Relaxed structures: HfMnRhFe

The Mn and Hf atoms of HfMnRhFe were arranged in different patterns on the sites that they share. All patterns used one cell of 16 atoms with 8 of these sites, and the atoms and the lattice relaxed.

HfMnRhFe (F-43m), spin-polarized, relaxed in PBEsol (Quantum ESPRESSO):
{"group": "F-43m", "cell": {"a": 6.083}, "sites": [["Fe", "4c", 0.25, 0.25, 0.25], ["Hf", "4a", 0, 0, 0], ["Mn", "4b", 0, 0, 0.5], ["Rh", "4d", 0.25, 0.25, 0.75]]}

HfMnRhFe (P4/nmm), spin-polarized, relaxed in PBEsol (Quantum ESPRESSO):
{"group": "P4/nmm", "origin": 2, "cell": {"a": 4.378, "c": 5.892}, "sites": [["Fe", "2c", 0.25, 0.25, 0.2709], ["Hf", "2a", 0.25, 0.75, 0], ["Mn", "2b", 0.25, 0.75, 0.5], ["Rh", "2c", 0.25, 0.25, 0.7351]]}
